Relaxed structures: ZnO

The amount of N in ZnO was varied, by putting it in place of one O atom in cells of 48, 32 and 16 atoms. In each cell the atoms and the lattice relaxed.

N substituting for O in ZnO (P63mc), 4.17% N, spin-polarized, relaxed in PBEsol:
{"group": "R3", "cell": {"a": 11.181, "c": 15.655}, "sites": [["N", "3a", 0, 0, 0.5395], ["O", "3a", 0, 0, 0.2073], ["O", "3a", 0, 0, 0.8748], ["O", "9b", 0, 0.3327, 0.7067], ["O", "9b", 0.0002, 0.4987, 0.5404], ["O", "9b", 0.0004, 0.5011, 0.8728], ["O", "9b", 0.0005, 0.8322, 0.3725], ["O", "9b", 0.1658, 0.8319, 0.54], ["O", "9b", 0.166, 0.166, 0.7081], ["O", "9b", 0.1666, 0.6672, 0.7072], ["Zn", "3a", 0, 0, 0.0008], ["Zn", "3a", 0, 0, 0.334], ["Zn", "3a", 0, 0, 0.6623], ["Zn", "9b", 0.0003, 0.332, 0.4997], ["Zn", "9b", 0.0004, 0.8373, 0.4997], ["Zn", "9b", 0.0004, 0.4997, 0.6667], ["Zn", "9b", 0.0009, 0.8343, 0.8336], ["Zn", "9b", 0.0012, 0.5012, 0.3329], ["Zn", "9b", 0.167, 0.8321, 0.3324], ["Zn", "9b", 0.1672, 0.6678, 0.8334]]}

N substituting for O in ZnO (P63mc), 6.25% N, spin-polarized, relaxed in PBEsol:
32
Lattice="0 -5.5776 5.2271 0 5.583 5.2329 -6.4491 -0.0027 -5.23" pbc="T T T"
Zn -4.85 0.934 -2.604
O -3.244 -1.862 -0.628
O -4.836 0.937 -0.625
O -6.429 3.718 -0.625
Zn -4.85 -0.926 0.011
Zn -1.612 -0.94 -0.018
Zn -3.213 1.854 -0.004
O -1.612 -0.923 1.949
O -3.24 -3.708 1.996
O -4.838 -0.927 1.988
O -6.434 1.873 1.999
O -3.22 1.857 1.958
O -0.005 1.857 1.958
O -4.836 4.653 1.991
Zn -6.443 -1.875 2.624
Zn -3.212 -1.845 2.621
Zn -0.012 -1.845 2.621
Zn -4.824 0.937 2.626
Zn -3.231 3.705 2.627
Zn -1.612 0.929 2.681
O -1.612 -4.656 4.569
O -3.214 -1.859 4.601
O -0.01 -1.859 4.601
O -4.837 0.939 4.605
N -1.612 0.937 4.603
Zn -0.011 -3.723 5.223
Zn -4.824 -0.924 5.241
Zn -1.612 -0.883 5.239
Zn -3.189 1.843 5.239
Zn -0.035 1.843 5.239
O -1.612 -0.947 7.228
Zn -1.612 0.933 7.822
